Relaxed structures: TiCr2

In TiCr2, a fraction x of the Cr atoms was replaced by Mo. Every composition used one cell of 6 atoms with 4 of these sites, and the atoms and the lattice relaxed.

Ti2Cr3Mo (R-3m), relaxed in PBEsol (our DFT code):
{"group": "R-3m", "cell": {"a": 4.863, "c": 12.176}, "sites": [["Cr", "9e", 0, 0.5, 0], ["Mo", "3b", 0, 0, 0.5], ["Ti", "6c", 0, 0, 0.1236]]}

Ti2Cr3Mo (R-3m), relaxed in LDA (VASP):
{"group": "R-3m", "cell": {"a": 4.808, "c": 12.114}, "sites": [["Cr", "9e", 0, 0.5, 0], ["Mo", "3b", 0, 0, 0.5], ["Ti", "6c", 0, 0, 0.1234]]}

Ti2Cr3Mo (R-3m), relaxed in OFR2 (VASP):
{"group": "R-3m", "cell": {"a": 4.859, "c": 12.224}, "sites": [["Cr", "9e", 0, 0.5, 0], ["Mo", "3b", 0, 0, 0.5], ["Ti", "6c", 0, 0, 0.1235]]}

Ti2Cr3Mo (R-3m), relaxed in HSE06 (our DFT code):
{"group": "R-3m", "cell": {"a": 4.853, "c": 12.256}, "sites": [["Cr", "9e", 0, 0.5, 0], ["Mo", "3b", 0, 0, 0.5], ["Ti", "6c", 0, 0, 0.1234]]}

Ti2Cr3Mo (R-3m), relaxed in HSEsol (our DFT code):
{"group": "R-3m", "cell": {"a": 4.817, "c": 12.155}, "sites": [["Cr", "9e", 0, 0.5, 0], ["Mo", "3b", 0, 0, 0.5], ["Ti", "6c", 0, 0, 0.1233]]}

TiCrMo (Imma), relaxed in PBEsol (our DFT code):
{"group": "Imma", "cell": {"a": 4.913, "b": 5.117, "c": 7.024}, "sites": [["Cr", "4c", 0.25, 0.25, 0.25], ["Mo", "4a", 0, 0, 0], ["Ti", "4e", 0, 0.25, 0.623]]}

TiCrMo (Imma), relaxed in LDA (VASP):
{"group": "Imma", "cell": {"a": 4.854, "b": 5.095, "c": 6.967}, "sites": [["Cr", "4c", 0.25, 0.25, 0.25], ["Mo", "4a", 0, 0, 0], ["Ti", "4e", 0, 0.25, 0.6228]]}

TiCrMo (Imma), relaxed in OFR2 (VASP):
{"group": "Imma", "cell": {"a": 4.909, "b": 5.138, "c": 7.036}, "sites": [["Cr", "4c", 0.25, 0.25, 0.25], ["Mo", "4a", 0, 0, 0], ["Ti", "4e", 0, 0.25, 0.6228]]}

TiCrMo (Imma), relaxed in HSE06 (our DFT code):
{"group": "Imma", "cell": {"a": 4.89, "b": 5.167, "c": 7.017}, "sites": [["Cr", "4c", 0.25, 0.25, 0.25], ["Mo", "4a", 0, 0, 0], ["Ti", "4e", 0, 0.25, 0.6228]]}

TiCrMo (Imma), relaxed in HSEsol (our DFT code):
{"group": "Imma", "cell": {"a": 4.853, "b": 5.129, "c": 6.967}, "sites": [["Cr", "4c", 0.25, 0.25, 0.25], ["Mo", "4a", 0, 0, 0], ["Ti", "4e", 0, 0.25, 0.6227]]}

Ti2CrMo3 (R-3m), relaxed in PBEsol (our DFT code):
{"group": "R-3m", "cell": {"a": 5.158, "c": 12.162}, "sites": [["Cr", "3a", 0, 0, 0], ["Mo", "9d", 0, 0.5, 0.5], ["Ti", "6c", 0, 0, 0.3746]]}

Ti2CrMo3 (R-3m), relaxed in LDA (VASP):
{"group": "R-3m", "cell": {"a": 5.132, "c": 12.022}, "sites": [["Cr", "3a", 0, 0, 0], ["Mo", "9d", 0, 0.5, 0.5], ["Ti", "6c", 0, 0, 0.3746]]}

Ti2CrMo3 (R-3m), relaxed in OFR2 (VASP):
{"group": "R-3m", "cell": {"a": 5.178, "c": 12.155}, "sites": [["Cr", "3a", 0, 0, 0], ["Mo", "9d", 0, 0.5, 0.5], ["Ti", "6c", 0, 0, 0.3746]]}

Ti2CrMo3 (R-3m), relaxed in HSE06 (our DFT code):
{"group": "R-3m", "cell": {"a": 5.191, "c": 12.069}, "sites": [["Cr", "3a", 0, 0, 0], ["Mo", "9d", 0, 0.5, 0.5], ["Ti", "6c", 0, 0, 0.3747]]}

Ti2CrMo3 (R-3m), relaxed in HSEsol (our DFT code):
{"group": "R-3m", "cell": {"a": 5.157, "c": 11.979}, "sites": [["Cr", "3a", 0, 0, 0], ["Mo", "9d", 0, 0.5, 0.5], ["Ti", "6c", 0, 0, 0.3747]]}

TiMo2 (Fd-3m), relaxed in LDA (VASP):
{"group": "Fd-3m", "origin": 2, "cell": {"a": 7.288}, "sites": [["Mo", "16d", 0, 0, 0.5], ["Ti", "8a", 0.125, 0.125, 0.125]]}

TiMo2 (Fd-3m), relaxed in OFR2 (VASP):
{"group": "Fd-3m", "origin": 2, "cell": {"a": 7.356}, "sites": [["Mo", "16d", 0, 0, 0.5], ["Ti", "8a", 0.125, 0.125, 0.125]]}

TiMo2 (Fd-3m), relaxed in HSE06 (our DFT code):
{"group": "Fd-3m", "origin": 2, "cell": {"a": 7.347}, "sites": [["Mo", "16d", 0, 0, 0.5], ["Ti", "8a", 0.125, 0.125, 0.125]]}

TiMo2 (Fd-3m), relaxed in HSEsol (our DFT code):
{"group": "Fd-3m", "origin": 2, "cell": {"a": 7.3}, "sites": [["Mo", "16d", 0, 0, 0.5], ["Ti", "8a", 0.125, 0.125, 0.125]]}
